Relaxed structures: CdSnNAs

In CdSnNAs, every Cd atom was replaced by Zn or Hg. Each began in the structure of CdSnNAs, and the atoms and the lattice relaxed within its symmetry.

HgSnNAs (R3m), held on the lattice of CdSnNAs, relaxed in PBEsol (VASP):
{"group": "R3m", "cell": {"a": 3.757, "c": 20.577}, "sites": [["As", "3a", 0, 0, 0.991], ["Hg", "3a", 0, 0, 0.3934], ["N", "3a", 0, 0, 0.5031], ["Sn", "3a", 0, 0, 0.8625]]}
